Relaxed structures: HfZrNb2N4

Biaxial strain was applied to HfZrNb2N4 in the (001) plane. Positive strain is tensile. Indices refer to the conventional cell of the ordered crystal (Pmm2). The atoms and the rest of the lattice relaxed, so that the only stress is the imposed one.

HfZrNb2N4 (Pmm2), -2% biaxial strain in the (001) plane, relaxed in r2SCAN (VASP):
{"group": "Pmm2", "cell": {"a": 3.002, "b": 5.404, "c": 5.374}, "sites": [["Hf", "1a", 0, 0, 0.3314], ["N", "2g", 0, 0.2486, 0.0033], ["N", "2h", 0.5, 0.2473, 0.4963], ["Nb", "1c", 0.5, 0, 0.8335], ["Nb", "1d", 0.5, 0.5, 0.1667], ["Zr", "1b", 0, 0.5, 0.6691]]}

HfZrNb2N4 (Pmm2), -2% biaxial strain in the (001) plane, relaxed in PBEsol (VASP):
{"group": "Pmm2", "cell": {"a": 2.986, "b": 5.35, "c": 5.349}, "sites": [["Hf", "1a", 0, 0, 0.3309], ["N", "2g", 0, 0.2489, 0.0028], ["N", "2h", 0.5, 0.2477, 0.4969], ["Nb", "1c", 0.5, 0, 0.8324], ["Nb", "1d", 0.5, 0.5, 0.1681], ["Zr", "1b", 0, 0.5, 0.6694]]}

HfZrNb2N4 (Pmm2), -1% biaxial strain in the (001) plane, relaxed in r2SCAN (VASP):
{"group": "Pmm2", "cell": {"a": 3.032, "b": 5.46, "c": 5.34}, "sites": [["Hf", "1a", 0, 0, 0.3321], ["N", "2g", 0, 0.2485, 0.0032], ["N", "2h", 0.5, 0.2471, 0.4964], ["Nb", "1c", 0.5, 0, 0.8341], ["Nb", "1d", 0.5, 0.5, 0.1661], ["Zr", "1b", 0, 0.5, 0.6685]]}

HfZrNb2N4 (Pmm2), -1% biaxial strain in the (001) plane, relaxed in PBEsol (VASP):
{"group": "Pmm2", "cell": {"a": 3.016, "b": 5.404, "c": 5.314}, "sites": [["Hf", "1a", 0, 0, 0.3317], ["N", "2g", 0, 0.2488, 0.0028], ["N", "2h", 0.5, 0.2476, 0.4969], ["Nb", "1c", 0.5, 0, 0.8331], ["Nb", "1d", 0.5, 0.5, 0.1672], ["Zr", "1b", 0, 0.5, 0.6686]]}

HfZrNb2N4 (Pmm2), +1% biaxial strain in the (001) plane, relaxed in r2SCAN (VASP):
{"group": "Pmm2", "cell": {"a": 3.093, "b": 5.57, "c": 5.278}, "sites": [["Hf", "1a", 0, 0, 0.3329], ["N", "2g", 0, 0.2483, 0.0032], ["N", "2h", 0.5, 0.2468, 0.4966], ["Nb", "1c", 0.5, 0, 0.8344], ["Nb", "1d", 0.5, 0.5, 0.1655], ["Zr", "1b", 0, 0.5, 0.6678]]}

HfZrNb2N4 (Pmm2), +1% biaxial strain in the (001) plane, relaxed in PBEsol (VASP):
{"group": "Pmm2", "cell": {"a": 3.077, "b": 5.513, "c": 5.247}, "sites": [["Hf", "1a", 0, 0, 0.3329], ["N", "2g", 0, 0.2487, 0.0027], ["N", "2h", 0.5, 0.2474, 0.497], ["Nb", "1c", 0.5, 0, 0.8339], ["Nb", "1d", 0.5, 0.5, 0.1663], ["Zr", "1b", 0, 0.5, 0.6674]]}

HfZrNb2N4 (Pmm2), +2% biaxial strain in the (001) plane, relaxed in r2SCAN (VASP):
{"group": "Pmm2", "cell": {"a": 3.124, "b": 5.625, "c": 5.249}, "sites": [["Hf", "1a", 0, 0, 0.3331], ["N", "2g", 0, 0.2482, 0.0031], ["N", "2h", 0.5, 0.2467, 0.4966], ["Nb", "1c", 0.5, 0, 0.8342], ["Nb", "1d", 0.5, 0.5, 0.1656], ["Zr", "1b", 0, 0.5, 0.6677]]}

HfZrNb2N4 (Pmm2), +2% biaxial strain in the (001) plane, relaxed in PBEsol (VASP):
{"group": "Pmm2", "cell": {"a": 3.108, "b": 5.568, "c": 5.217}, "sites": [["Hf", "1a", 0, 0, 0.3333], ["N", "2g", 0, 0.2486, 0.0027], ["N", "2h", 0.5, 0.2473, 0.4971], ["Nb", "1c", 0.5, 0, 0.834], ["Nb", "1d", 0.5, 0.5, 0.1661], ["Zr", "1b", 0, 0.5, 0.6671]]}

HfZrNb2N4 (Pmm2), +2% biaxial strain in the (001) plane, other dimensions held, relaxed in r2SCAN (VASP):
{"group": "Pmm2", "cell": {"a": 3.124, "b": 5.625, "c": 5.308}, "sites": [["Hf", "1a", 0, 0, 0.3327], ["N", "2g", 0, 0.2482, 0.0033], ["N", "2h", 0.5, 0.2467, 0.4964], ["Nb", "1c", 0.5, 0, 0.8342], ["Nb", "1d", 0.5, 0.5, 0.1656], ["Zr", "1b", 0, 0.5, 0.6681]]}

HfZrNb2N4 (Pmm2), +2% biaxial strain in the (001) plane, other dimensions held, relaxed in PBEsol (VASP):
{"group": "Pmm2", "cell": {"a": 3.108, "b": 5.568, "c": 5.279}, "sites": [["Hf", "1a", 0, 0, 0.3327], ["N", "2g", 0, 0.2486, 0.0028], ["N", "2h", 0.5, 0.2473, 0.4969], ["Nb", "1c", 0.5, 0, 0.8337], ["Nb", "1d", 0.5, 0.5, 0.1664], ["Zr", "1b", 0, 0.5, 0.6677]]}
